Relaxed structures: ZrTi3Au4

In ZrTi3Au4, one Zr atom in 4 was replaced by Nb or Hf. All runs used one cell of 32 atoms, in which the atoms and the lattice relaxed.

ZrTi3Au4 (P4mm), relaxed in PBEsol:
{"group": "P4mm", "cell": {"a": 4.755, "c": 6.082}, "sites": [["Au", "1a", 0, 0, 0.4954], ["Au", "1b", 0.5, 0.5, 0.4974], ["Au", "2c", 0, 0.5, 0.7657], ["Ti", "1b", 0.5, 0.5, 0.0035], ["Ti", "2c", 0, 0.5, 0.2798], ["Zr", "1a", 0, 0, 0.9977]]}

ZrTi3Au4 (P4mm), relaxed in r2SCAN+SOC:
{"group": "P4mm", "cell": {"a": 4.788, "c": 6.123}, "sites": [["Au", "1a", 0, 0, 0.4945], ["Au", "1b", 0.5, 0.5, 0.4975], ["Au", "2c", 0, 0.5, 0.7659], ["Ti", "1b", 0.5, 0.5, 0.0023], ["Ti", "2c", 0, 0.5, 0.2815], ["Zr", "1a", 0, 0, 0.996]]}

ZrTi3Au4 (P4mm), relaxed in HSEsol:
{"group": "P4mm", "cell": {"a": 4.708, "c": 6.154}, "sites": [["Au", "1a", 0, 0, 0.4963], ["Au", "1b", 0.5, 0.5, 0.499], ["Au", "2c", 0, 0.5, 0.7642], ["Ti", "1b", 0.5, 0.5, 0.0061], ["Ti", "2c", 0, 0.5, 0.2788], ["Zr", "1a", 0, 0, 0.9977]]}

ZrTi3Au4 (P4mm), relaxed in HSE06:
{"group": "P4mm", "cell": {"a": 4.745, "c": 6.223}, "sites": [["Au", "1a", 0, 0, 0.4955], ["Au", "1b", 0.5, 0.5, 0.4984], ["Au", "2c", 0, 0.5, 0.7649], ["Ti", "1b", 0.5, 0.5, 0.007], ["Ti", "2c", 0, 0.5, 0.2783], ["Zr", "1a", 0, 0, 0.9976]]}

Nb substituting for Zr in ZrTi3Au4 (P4mm), 1 in 4, relaxed in r2SCAN:
{"group": "I4mm", "cell": {"a": 9.546, "c": 12.281}, "sites": [["Au", "2a", 0, 0, 0.2519], ["Au", "2a", 0, 0, 0.7513], ["Au", "4b", 0, 0.5, 0.2526], ["Au", "8c", 0.2494, 0.2494, 0.7517], ["Au", "8d", 0, 0.2459, 0.1157], ["Au", "8d", 0, 0.2501, 0.6172], ["Nb", "2a", 0, 0, 0.9969], ["Ti", "8c", 0.2497, 0.2497, 0.4988], ["Ti", "8d", 0, 0.2471, 0.8618], ["Ti", "8d", 0, 0.2505, 0.3596], ["Zr", "2a", 0, 0, 0.5009], ["Zr", "4b", 0, 0.5, 0.0022]]}

Nb substituting for Zr in ZrTi3Au4 (P4mm), 1 in 4, relaxed in PBEsol:
{"group": "I4mm", "cell": {"a": 9.484, "c": 12.137}, "sites": [["Au", "2a", 0, 0, 0.2512], ["Au", "2a", 0, 0, 0.7512], ["Au", "4b", 0, 0.5, 0.2521], ["Au", "8c", 0.2495, 0.2495, 0.7514], ["Au", "8d", 0, 0.2463, 0.116], ["Au", "8d", 0, 0.25, 0.6174], ["Nb", "2a", 0, 0, 0.997], ["Ti", "8c", 0.2497, 0.2497, 0.4988], ["Ti", "8d", 0, 0.2472, 0.8621], ["Ti", "8d", 0, 0.2504, 0.3599], ["Zr", "2a", 0, 0, 0.5005], ["Zr", "4b", 0, 0.5, 0.0016]]}

Nb substituting for Zr in ZrTi3Au4 (P4mm), 1 in 4, relaxed in r2SCAN+SOC:
{"group": "I4mm", "cell": {"a": 9.544, "c": 12.221}, "sites": [["Au", "2a", 0, 0, 0.2517], ["Au", "2a", 0, 0, 0.7513], ["Au", "4b", 0, 0.5, 0.2525], ["Au", "8c", 0.2494, 0.2494, 0.7514], ["Au", "8d", 0, 0.2459, 0.1159], ["Au", "8d", 0, 0.2501, 0.6174], ["Nb", "2a", 0, 0, 0.9975], ["Ti", "8c", 0.2497, 0.2497, 0.4995], ["Ti", "8d", 0, 0.2471, 0.8613], ["Ti", "8d", 0, 0.2505, 0.3592], ["Zr", "2a", 0, 0, 0.5012], ["Zr", "4b", 0, 0.5, 0.0025]]}

Nb substituting for Zr in ZrTi3Au4 (P4mm), 1 in 4, relaxed in HSEsol:
{"group": "I4mm", "cell": {"a": 9.383, "c": 12.286}, "sites": [["Au", "2a", 0, 0, 0.2516], ["Au", "2a", 0, 0, 0.7508], ["Au", "4b", 0, 0.5, 0.2514], ["Au", "8c", 0.2494, 0.2494, 0.7508], ["Au", "8d", 0, 0.2457, 0.1166], ["Au", "8d", 0, 0.25, 0.6179], ["Nb", "2a", 0, 0, 0.996], ["Ti", "8c", 0.2498, 0.2498, 0.4978], ["Ti", "8d", 0, 0.2475, 0.8625], ["Ti", "8d", 0, 0.2507, 0.3607], ["Zr", "2a", 0, 0, 0.5003], ["Zr", "4b", 0, 0.5, 0.0017]]}

Nb substituting for Zr in ZrTi3Au4 (P4mm), 1 in 4, relaxed in HSE06:
{"group": "I4mm", "cell": {"a": 9.455, "c": 12.424}, "sites": [["Au", "2a", 0, 0, 0.2521], ["Au", "2a", 0, 0, 0.751], ["Au", "4b", 0, 0.5, 0.2518], ["Au", "8c", 0.2494, 0.2494, 0.7511], ["Au", "8d", 0, 0.2455, 0.1162], ["Au", "8d", 0, 0.2501, 0.6176], ["Nb", "2a", 0, 0, 0.9956], ["Ti", "8c", 0.2497, 0.2497, 0.4974], ["Ti", "8d", 0, 0.2475, 0.8627], ["Ti", "8d", 0, 0.2507, 0.3609], ["Zr", "2a", 0, 0, 0.5004], ["Zr", "4b", 0, 0.5, 0.0019]]}

Hf substituting for Zr in ZrTi3Au4 (P4mm), 1 in 4, relaxed in r2SCAN:
{"group": "I4mm", "cell": {"a": 9.569, "c": 12.303}, "sites": [["Au", "2a", 0, 0, 0.2527], ["Au", "2a", 0, 0, 0.753], ["Au", "4b", 0, 0.5, 0.2526], ["Au", "8c", 0.25, 0.25, 0.2515], ["Au", "8d", 0, 0.2487, 0.1165], ["Au", "8d", 0, 0.2501, 0.6169], ["Hf", "2a", 0, 0, 0.0016], ["Ti", "8c", 0.2494, 0.2494, 0.9981], ["Ti", "8d", 0, 0.2495, 0.8601], ["Ti", "8d", 0, 0.25, 0.3598], ["Zr", "2a", 0, 0, 0.5018], ["Zr", "4b", 0, 0.5, 0.0017]]}

Hf substituting for Zr in ZrTi3Au4 (P4mm), 1 in 4, relaxed in PBEsol:
{"group": "I4mm", "cell": {"a": 9.504, "c": 12.162}, "sites": [["Au", "2a", 0, 0, 0.2524], ["Au", "2a", 0, 0, 0.7525], ["Au", "4b", 0, 0.5, 0.2522], ["Au", "8c", 0.25, 0.25, 0.2513], ["Au", "8d", 0, 0.249, 0.1168], ["Au", "8d", 0, 0.2501, 0.6171], ["Hf", "2a", 0, 0, 0.001], ["Ti", "8c", 0.2494, 0.2494, 0.9982], ["Ti", "8d", 0, 0.2496, 0.8604], ["Ti", "8d", 0, 0.25, 0.3602], ["Zr", "2a", 0, 0, 0.5013], ["Zr", "4b", 0, 0.5, 0.0011]]}

Hf substituting for Zr in ZrTi3Au4 (P4mm), 1 in 4, relaxed in r2SCAN+SOC:
{"group": "I4mm", "cell": {"a": 9.567, "c": 12.242}, "sites": [["Au", "2a", 0, 0, 0.2527], ["Au", "2a", 0, 0, 0.753], ["Au", "4b", 0, 0.5, 0.2525], ["Au", "8c", 0.25, 0.25, 0.7513], ["Au", "8d", 0, 0.2486, 0.1167], ["Au", "8d", 0, 0.25, 0.6171], ["Hf", "2a", 0, 0, 0.0018], ["Ti", "8c", 0.2494, 0.2494, 0.9988], ["Ti", "8d", 0, 0.2495, 0.8597], ["Ti", "8d", 0, 0.2501, 0.3594], ["Zr", "2a", 0, 0, 0.5021], ["Zr", "4b", 0, 0.5, 0.0021]]}

Hf substituting for Zr in ZrTi3Au4 (P4mm), 1 in 4, relaxed in HSEsol:
{"group": "I4mm", "cell": {"a": 9.408, "c": 12.31}, "sites": [["Au", "2a", 0, 0, 0.2519], ["Au", "2a", 0, 0, 0.7518], ["Au", "4b", 0, 0.5, 0.2517], ["Au", "8c", 0.25, 0.25, 0.7505], ["Au", "8d", 0, 0.2492, 0.1177], ["Au", "8d", 0, 0.2501, 0.6179], ["Hf", "2a", 0, 0, 0.0009], ["Ti", "8c", 0.2494, 0.2494, 0.997], ["Ti", "8d", 0, 0.2496, 0.8609], ["Ti", "8d", 0, 0.25, 0.3607], ["Zr", "2a", 0, 0, 0.5013], ["Zr", "4b", 0, 0.5, 0.0011]]}

Hf substituting for Zr in ZrTi3Au4 (P4mm), 1 in 4, relaxed in HSE06:
{"group": "I4mm", "cell": {"a": 9.483, "c": 12.447}, "sites": [["Au", "2a", 0, 0, 0.2523], ["Au", "2a", 0, 0, 0.7522], ["Au", "4b", 0, 0.5, 0.2521], ["Au", "8c", 0.25, 0.25, 0.7509], ["Au", "8d", 0, 0.2492, 0.1173], ["Au", "8d", 0, 0.2501, 0.6175], ["Hf", "2a", 0, 0, 0.001], ["Ti", "8c", 0.2494, 0.2494, 0.9966], ["Ti", "8d", 0, 0.2496, 0.861], ["Ti", "8d", 0, 0.25, 0.3609], ["Zr", "2a", 0, 0, 0.5013], ["Zr", "4b", 0, 0.5, 0.0011]]}
